Relaxed structures: GeSiO4

Biaxial strain was applied to GeSiO4 in the (001) plane. Positive strain is tensile. Indices refer to the conventional cell of the ordered crystal (Cmmm). On the tetragonal axes of the simpler crystal in which Si and Ge aren't told apart, (001) is of the type {001}. The atoms and the rest of the lattice relaxed, so that the only stress is the imposed one.

GeSiO4 (Cmmm), relaxed in LDA (SIESTA):
{"group": "Cmmm", "cell": {"a": 6.017, "b": 6.081, "c": 2.793}, "sites": [["Ge", "2a", 0, 0, 0], ["O", "4h", 0.2045, 0, 0.5], ["O", "4i", 0, 0.3145, 0], ["Si", "2c", 0, 0.5, 0.5]]}

GeSiO4 (Cmmm), -1% biaxial strain in the (001) plane, relaxed in PBEsol (VASP):
{"group": "Cmmm", "cell": {"a": 6.001, "b": 6.067, "c": 2.802}, "sites": [["Ge", "2a", 0, 0, 0], ["O", "4h", 0.2038, 0, 0.5], ["O", "4i", 0, 0.3132, 0], ["Si", "2c", 0, 0.5, 0.5]]}

GeSiO4 (Cmmm), -1% biaxial strain in the (001) plane, relaxed in LDA (SIESTA):
{"group": "Cmmm", "cell": {"a": 5.958, "b": 6.019, "c": 2.809}, "sites": [["Ge", "2a", 0, 0, 0], ["O", "4h", 0.2049, 0, 0.5], ["O", "4i", 0, 0.3138, 0], ["Si", "2c", 0, 0.5, 0.5]]}

GeSiO4 (Cmmm), +1% biaxial strain in the (001) plane, relaxed in PBEsol (VASP):
{"group": "Cmmm", "cell": {"a": 6.122, "b": 6.19, "c": 2.77}, "sites": [["Ge", "2a", 0, 0, 0], ["O", "4h", 0.2024, 0, 0.5], ["O", "4i", 0, 0.3151, 0], ["Si", "2c", 0, 0.5, 0.5]]}

GeSiO4 (Cmmm), +1% biaxial strain in the (001) plane, relaxed in LDA (SIESTA):
{"group": "Cmmm", "cell": {"a": 6.079, "b": 6.14, "c": 2.777}, "sites": [["Ge", "2a", 0, 0, 0], ["O", "4h", 0.2039, 0, 0.5], ["O", "4i", 0, 0.3153, 0], ["Si", "2c", 0, 0.5, 0.5]]}

GeSiO4 (Cmmm), +2% biaxial strain in the (001) plane, relaxed in PBEsol (VASP):
{"group": "Cmmm", "cell": {"a": 6.183, "b": 6.251, "c": 2.755}, "sites": [["Ge", "2a", 0, 0, 0], ["O", "4h", 0.2014, 0, 0.5], ["O", "4i", 0, 0.3162, 0], ["Si", "2c", 0, 0.5, 0.5]]}

GeSiO4 (Cmmm), +2% biaxial strain in the (001) plane, relaxed in LDA (SIESTA):
{"group": "Cmmm", "cell": {"a": 6.139, "b": 6.201, "c": 2.763}, "sites": [["Ge", "2a", 0, 0, 0], ["O", "4h", 0.2031, 0, 0.5], ["O", "4i", 0, 0.3163, 0], ["Si", "2c", 0, 0.5, 0.5]]}

GeSiO4 (Cmmm), +2% biaxial strain in the (001) plane, other dimensions held, relaxed in PBEsol (VASP):
{"group": "Cmmm", "cell": {"a": 6.183, "b": 6.251, "c": 2.785}, "sites": [["Ge", "2a", 0, 0, 0], ["O", "4h", 0.2013, 0, 0.5], ["O", "4i", 0, 0.3163, 0], ["Si", "2c", 0, 0.5, 0.5]]}

GeSiO4 (Cmmm), +2% biaxial strain in the (001) plane, other dimensions held, relaxed in LDA (SIESTA):
{"group": "Cmmm", "cell": {"a": 6.139, "b": 6.201, "c": 2.793}, "sites": [["Ge", "2a", 0, 0, 0], ["O", "4h", 0.2029, 0, 0.5], ["O", "4i", 0, 0.3163, 0], ["Si", "2c", 0, 0.5, 0.5]]}
